Crystal record: Gd2YMn4Sn4 (Immm)

Gd2YMn4Sn4 was derived from La3Mn4Sn4 (Immm) by replacing 33.3% of the La by Y in an ordered pattern, then replacing La by Gd.

How was it computed?
PBEsol: plane-wave DFT (our DFT code), gave the structure
HSE06: hybrid DFT (our DFT code), at the PBEsol geometry
PET-OMat-S: machine-learned potential, relaxed for itself

Computing times, on virtual CPUs of a shared AMD EPYC server
Method | k-points | One run
PBEsol (our DFT code) | 7×7×7 | 87 s on 6 CPUs
r2SCAN (VASP) | 7×7×7 | not given
MS0 (VASP) | 7×7×7 | not given
HSE06 (our DFT code) | 7×7×7 | 11 min on 16 CPUs
PET-OMat-S | n/a | under 1 s on 1 CPU
PBEsol+DMFT (w2dynamics) | 8×8×8 | not given
One run is the wall time to compute the 11-atom cell from scratch, at fixed geometry with those k-points, plus any analysis of its bands, orbitals and charges, which differs between methods. DMFT's k-points and times are for primitive cells, which can have fewer atoms, and one run covers its bands and all the iterations of its loop.

The formation energy's elemental references include antiferromagnetic fcc Mn. PBEsol: Without U the 4f levels lie too near the Fermi level. HSE06: An open 4f shell can settle in one of several states, which need not be the lowest. HSE06 tends to make a metal's bands too wide and its moments too large, so a GGA is often nearer to measurement. Bulk Gd2YMn4Sn4 was computed with parallel spins. At its relaxed geometry under PBEsol, the lower of two antiparallel starts ends about 30 meV per magnetic atom lower, so the moment, gap and stability given are not the ground state's.

Where are the atoms?
The crystal is orthorhombic (Immm). Its primitive cell in POSCAR format:
Gd2YMn4Sn4
1.0
-4.4588 0 0
0 7.1631 0
2.2294 -3.5816 -7.1927
Mn Sn Y Gd
4 4 1 2
Direct
0.679 0.9911 0.358
0.321 0.0089 0.642
0.679 0.3669 0.358
0.321 0.6331 0.642
0.5 0.7056 0
0.5 0.2944 0
0.7844 0.7844 0.5689
0.2156 0.2156 0.4311
0 0 0
0.1283 0.6283 0.2566
0.8717 0.3717 0.7434

What does the calculation predict?
Formation energy (eV/atom): PBEsol gives −0.285, PET-OMat-S gives −0.301
Spin moment per atom (μB): PBEsol gives 2.43, HSE06 gives 2.78
Volume per atom (Å³): PBEsol gives 20.88, PET-OMat-S gives 22.26
Bulk modulus (GPa): PET-OMat-S gives 52

It has no band gap in PBEsol. It has none in HSE06 either. Dynamical mean-field theory (PBEsol+DMFT in w2dynamics; U = 6 eV and J = 0.76 eV on Mn d; no 4f states) describes the paramagnet at 600 K. Such results depend on U and J. The paramagnet is a metal whose carriers scatter strongly off the large moments of Mn, so no mass enhancement is given. It has unscreened d moments of up to 3.3 μB.

What is known of its stability?
At 0 K, PET-OMat-S finds it unstable, with imaginary vibration in a supercell of 22 atoms (down to 40i cm⁻¹).